Relaxed structures: GeSi3O8

In GeSi3O8, every Ge atom was replaced by Ti or Sn. Each began in the structure of GeSi3O8, and the atoms and the lattice relaxed within its symmetry.

TiSi3O8 (P3), relaxed in PBEsol (GPAW) (doubtful):
{"group": "P3", "cell": {"a": 5.214, "c": 8.952}, "sites": [["O", "1b", "1/3", "2/3", 0.2643], ["O", "1c", "2/3", "1/3", 0.746], ["O", "3d", 0, 0.5629, 0.5061], ["O", "3d", 0.4008, 0.0172, 0.9902], ["Si", "1b", "1/3", "2/3", 0.4464], ["Si", "1c", "2/3", "1/3", 0.5649], ["Si", "1c", "2/3", "1/3", 0.9267], ["Ti", "1b", "1/3", "2/3", 0.0627]]}
